Relaxed structures: InGaP2

The amount of Si in InGaP2 was varied, by putting it in place of one Ga atom in cells of 32 and 16 atoms. In each cell the atoms and the lattice relaxed.

InGaP2 (P-4m2), relaxed in LDA (SIESTA):
{"group": "P-4m2", "cell": {"a": 3.975, "c": 5.663}, "sites": [["Ga", "1c", 0.5, 0.5, 0.5], ["In", "1a", 0, 0, 0], ["P", "2g", 0, 0.5, 0.2707]]}

Si substituting for Ga in InGaP2 (P-4m2), 12.5% Si, relaxed in PBEsol (Quantum ESPRESSO):
{"group": "I-42m", "cell": {"a": 11.307, "c": 11.329}, "sites": [["Ga", "2b", 0, 0, 0.5], ["Ga", "4c", 0, 0.5, 0], ["Ga", "8i", 0.2493, 0.2493, 0.002], ["In", "16j", 0.0019, 0.2489, 0.2496], ["P", "8i", 0.1207, 0.1207, 0.8897], ["P", "8i", 0.1258, 0.1258, 0.3868], ["P", "16j", 0.1245, 0.3743, 0.6155], ["Si", "2a", 0, 0, 0]]}

Si substituting for Ga in InGaP2 (P-4m2), 12.5% Si, relaxed in LDA (SIESTA):
{"group": "I-42m", "cell": {"a": 11.281, "c": 11.256}, "sites": [["Ga", "2a", 0, 0, 0], ["Ga", "4c", 0, 0.5, 0], ["Ga", "8i", 0.2498, 0.2498, 0.5017], ["In", "16j", 0.0018, 0.2487, 0.7491], ["P", "8i", 0.121, 0.121, 0.3901], ["P", "8i", 0.1255, 0.1255, 0.8864], ["P", "16j", 0.1243, 0.374, 0.1156], ["Si", "2b", 0, 0, 0.5]]}

Si substituting for Ga in InGaP2 (P-4m2), 25% Si, relaxed in PBEsol (Quantum ESPRESSO):
{"group": "I-4m2", "cell": {"a": 8.0, "c": 11.248}, "sites": [["Ga", "2c", 0, 0.5, 0.25], ["Ga", "4e", 0, 0, 0.2497], ["In", "8g", 0.2489, 0.2489, 0], ["P", "8i", 0, 0.2502, 0.1358], ["P", "8i", 0, 0.2558, 0.6391], ["Si", "2d", 0, 0.5, 0.75]]}

Si substituting for Ga in InGaP2 (P-4m2), 25% Si, relaxed in r2SCAN (VASP):
{"group": "I-4m2", "cell": {"a": 8.06, "c": 11.214}, "sites": [["Ga", "2d", 0, 0.5, 0.75], ["Ga", "4e", 0, 0, 0.2489], ["In", "8g", 0.2485, 0.2485, 0.5], ["P", "8i", 0, 0.2499, 0.6362], ["P", "8i", 0, 0.2565, 0.1396], ["Si", "2c", 0, 0.5, 0.25]]}

Si substituting for Ga in InGaP2 (P-4m2), 25% Si, relaxed in LDA (SIESTA):
{"group": "I-4m2", "cell": {"a": 7.981, "c": 11.18}, "sites": [["Ga", "2c", 0, 0.5, 0.25], ["Ga", "4e", 0, 0, 0.2498], ["In", "8g", 0.2489, 0.2489, 0], ["P", "8i", 0, 0.2501, 0.1356], ["P", "8i", 0, 0.2557, 0.6391], ["Si", "2d", 0, 0.5, 0.75]]}
